Crystal record: Mo2CuRh (Pmm2)

This crystal was derived from Mo2IrRh (Pmm2) by replacing Ir by Cu.

How was it computed?
Structure relaxed by PBEsol in our DFT code. Relaxed separately: the machine-learned potential PET-OMat-S.

Computing times, on virtual CPUs of a shared AMD EPYC server
Method | k-points | One run
PBEsol (our DFT code) | 14×9×8 | 47 s on 1 CPU
r2SCAN (our DFT code) | 14×9×8 | 90 s on 1 CPU
mBEEF (VASP) | 14×9×8 | not given
HSE06 (our DFT code) | 11×7×7 | 62 s on 4 CPUs
RPA@r2SCAN (VASP) | n/a | not given
PET-OMat-S | n/a | under 1 s on 1 CPU
One run is the wall time to compute the 4-atom cell from scratch, at fixed geometry with those k-points, plus any analysis of its bands, orbitals and charges, which differs between methods. The RPA's time for a cell covers about twenty starts of its program, on the primitive cell and several k-meshes, which count as one run.

The plasma energy is the unscreened one, from the bands' slopes on the Fermi surface, which was sampled on a fine grid of its own, and not on the k-mesh. It is not the plasmon's energy, which is shifted by transitions between bands. Among metals that have been measured, Drude fits to optical data mostly come within 10% of such values for simple and noble metals. They are up to about 40% lower for transition metals and their compounds, and lower still for strongly correlated ones. The mean over directions is a root mean square. The resistivity is only the part that phonons cause in a perfect, ordered crystal, by the Boltzmann equation with harmonic phonons and no thermal expansion. In tests, half of 74 compounds measured 1.1 to 2 times r2SCAN's value, or 1.2 to 2.1 times PBEsol's, in part from their defects. A quarter measured more, carbides often several times as much, and a few about a third less than was computed. The mean over directions is the inverse of the mean conductivity, and is near a polycrystal's value.

What does the calculation predict?
Formation energy (eV/atom): PBEsol gives 0.006, PET-OMat-S gives 0.020
Volume per atom (Å³): PBEsol gives 13.83, PET-OMat-S gives 14.30
Resistivity from phonons at 300 K (mean over directions), in μΩ cm: PBEsol gives 22.4
Drude plasma energy (mean over directions), in eV: PBEsol gives 5.27

It has no band gap in PBEsol, and the states at the Fermi level are mainly Mo d. It has none in HSE06 either.

What is known of its stability?
At 0 K, PBEsol finds no imaginary vibration in a supercell of 180 atoms. The RPA's numerical error is about 5 meV per atom in a crystal with a clear gap and 15 in one without, or at times three times that, so it doesn't resolve smaller differences. In RPA@r2SCAN (VASP), at the PBEsol geometry and so with some strain energy, this crystal's formation energy from the elements is 0.026 eV/atom.

Where are the atoms?
data_Mo2CuRh
_symmetry_space_group_name_H-M 'Pmm2'
_symmetry_Int_Tables_number 25
_cell_length_a 2.676
_cell_length_b 4.343
_cell_length_c 4.76
_cell_angle_alpha 90
_cell_angle_beta 90
_cell_angle_gamma 90
loop_
_atom_site_label
_atom_site_fract_x
_atom_site_fract_y
_atom_site_fract_z
Mo1 0 0 0.0006
Mo2 0 0.5 0.3337
Rh1 0.5 0 0.5147
Cu1 0.5 0.5 0.8322